Relaxed structures: TiNbC2

In TiNbC2, every Ti atom was replaced by Zr, Hf or W. Each began in the structure of TiNbC2, and the atoms and the lattice relaxed within its symmetry.

TiNbC2 (R3m), relaxed in TM (VASP):
{"group": "R3m", "cell": {"a": 3.062, "c": 16.037}, "sites": [["C", "3a", 0, 0, 0.4205], ["C", "3a", 0, 0, 0.5934], ["Nb", "3a", 0, 0, 0.1751], ["Ti", "3a", 0, 0, 0]]}

TiNbC2 (R3m), relaxed in HSE12s+SOC (our DFT code):
{"group": "R3m", "cell": {"a": 3.056, "c": 15.903}, "sites": [["C", "3a", 0, 0, 0.4208], ["C", "3a", 0, 0, 0.5938], ["Nb", "3a", 0, 0, 0.1745], ["Ti", "3a", 0, 0, 0.9999]]}

ZrNbC2 (R3m), relaxed in PBEsol (our DFT code):
{"group": "R3m", "cell": {"a": 3.176, "c": 16.632}, "sites": [["C", "3a", 0, 0, 0.4127], ["C", "3a", 0, 0, 0.5738], ["Nb", "3a", 0, 0, 0.8246], ["Zr", "3a", 0, 0, 0.9999]]}

ZrNbC2 (R3m), relaxed in TM (VASP):
{"group": "R3m", "cell": {"a": 3.189, "c": 16.696}, "sites": [["C", "3a", 0, 0, 0.4263], ["C", "3a", 0, 0, 0.5873], ["Nb", "3a", 0, 0, 0.1754], ["Zr", "3a", 0, 0, 0]]}

ZrNbC2 (R3m), relaxed in HSE06 (our DFT code):
{"group": "R3m", "cell": {"a": 3.19, "c": 16.623}, "sites": [["C", "3a", 0, 0, 0.4268], ["C", "3a", 0, 0, 0.5875], ["Nb", "3a", 0, 0, 0.175], ["Zr", "3a", 0, 0, 0.9998]]}

ZrNbC2 (R3m), relaxed in HSE12s+SOC (our DFT code):
{"group": "R3m", "cell": {"a": 3.188, "c": 16.596}, "sites": [["C", "3a", 0, 0, 0.4126], ["C", "3a", 0, 0, 0.5731], ["Nb", "3a", 0, 0, 0.825], ["Zr", "3a", 0, 0, 0.0003]]}

HfNbC2 (R3m), relaxed in PBEsol (our DFT code):
{"group": "R3m", "cell": {"a": 3.155, "c": 16.526}, "sites": [["C", "3a", 0, 0, 0.4113], ["C", "3a", 0, 0, 0.5753], ["Hf", "3a", 0, 0, 0.9997], ["Nb", "3a", 0, 0, 0.8247]]}

HfNbC2 (R3m), relaxed in TM (VASP):
{"group": "R3m", "cell": {"a": 3.163, "c": 16.558}, "sites": [["C", "3a", 0, 0, 0.4246], ["C", "3a", 0, 0, 0.5889], ["Hf", "3a", 0, 0, 0.0002], ["Nb", "3a", 0, 0, 0.1753]]}

HfNbC2 (R3m), relaxed in HSE06 (our DFT code):
{"group": "R3m", "cell": {"a": 3.174, "c": 16.535}, "sites": [["C", "3a", 0, 0, 0.4114], ["C", "3a", 0, 0, 0.5744], ["Hf", "3a", 0, 0, 0], ["Nb", "3a", 0, 0, 0.8251]]}

HfNbC2 (R3m), relaxed in HSE12s+SOC (our DFT code):
{"group": "R3m", "cell": {"a": 3.171, "c": 16.508}, "sites": [["C", "3a", 0, 0, 0.4115], ["C", "3a", 0, 0, 0.5743], ["Hf", "3a", 0, 0, 0.0001], ["Nb", "3a", 0, 0, 0.8251]]}

WNbC2 (R3m), relaxed in r2SCAN (our DFT code):
{"group": "R3m", "cell": {"a": 3.059, "c": 16.172}, "sites": [["C", "3a", 0, 0, 0.4167], ["C", "3a", 0, 0, 0.5919], ["Nb", "3a", 0, 0, 0.1782], ["W", "3a", 0, 0, 0.0022]]}

WNbC2 (R3m), relaxed in PBEsol (our DFT code):
{"group": "R3m", "cell": {"a": 3.039, "c": 16.098}, "sites": [["C", "3a", 0, 0, 0.4173], ["C", "3a", 0, 0, 0.5914], ["Nb", "3a", 0, 0, 0.1783], ["W", "3a", 0, 0, 0.002]]}

WNbC2 (R3m), relaxed in TM (VASP):
{"group": "R3m", "cell": {"a": 3.046, "c": 16.166}, "sites": [["C", "3a", 0, 0, 0.4086], ["C", "3a", 0, 0, 0.5826], ["Nb", "3a", 0, 0, 0.8218], ["W", "3a", 0, 0, 0.998]]}

WNbC2 (R3m), relaxed in HSE06 (our DFT code):
{"group": "R3m", "cell": {"a": 3.043, "c": 16.075}, "sites": [["C", "3a", 0, 0, 0.4085], ["C", "3a", 0, 0, 0.5831], ["Nb", "3a", 0, 0, 0.8213], ["W", "3a", 0, 0, 0.998]]}

WNbC2 (R3m), relaxed in HSE12s+SOC (our DFT code):
{"group": "R3m", "cell": {"a": 3.037, "c": 16.047}, "sites": [["C", "3a", 0, 0, 0.4169], ["C", "3a", 0, 0, 0.5916], ["Nb", "3a", 0, 0, 0.1785], ["W", "3a", 0, 0, 0.0019]]}

HfNbC2 (R3m), held on the lattice of TiNbC2, relaxed in r2SCAN (our DFT code):
{"group": "R3m", "cell": {"a": 3.075, "c": 16.039}, "sites": [["C", "3a", 0, 0, 0.4111], ["C", "3a", 0, 0, 0.5758], ["Hf", "3a", 0, 0, 0.9993], ["Nb", "3a", 0, 0, 0.8249]]}

HfNbC2 (R3m), held on the lattice of TiNbC2, relaxed in PBEsol (our DFT code):
{"group": "R3m", "cell": {"a": 3.048, "c": 15.971}, "sites": [["C", "3a", 0, 0, 0.4115], ["C", "3a", 0, 0, 0.5757], ["Hf", "3a", 0, 0, 0.9993], ["Nb", "3a", 0, 0, 0.8246]]}

HfNbC2 (R3m), held on the lattice of TiNbC2, relaxed in TM (VASP):
{"group": "R3m", "cell": {"a": 3.061, "c": 16.035}, "sites": [["C", "3a", 0, 0, 0.4243], ["C", "3a", 0, 0, 0.5886], ["Hf", "3a", 0, 0, 0.0007], ["Nb", "3a", 0, 0, 0.1754]]}

HfNbC2 (R3m), held on the lattice of TiNbC2, relaxed in HSE06 (our DFT code):
{"group": "R3m", "cell": {"a": 3.059, "c": 15.941}, "sites": [["C", "3a", 0, 0, 0.4116], ["C", "3a", 0, 0, 0.5752], ["Hf", "3a", 0, 0, 0.9993], ["Nb", "3a", 0, 0, 0.8249]]}

HfNbC2 (R3m), held on the lattice of TiNbC2, relaxed in HSE12s+SOC (our DFT code):
{"group": "R3m", "cell": {"a": 3.056, "c": 15.902}, "sites": [["C", "3a", 0, 0, 0.4117], ["C", "3a", 0, 0, 0.5751], ["Hf", "3a", 0, 0, 0.9994], ["Nb", "3a", 0, 0, 0.8249]]}
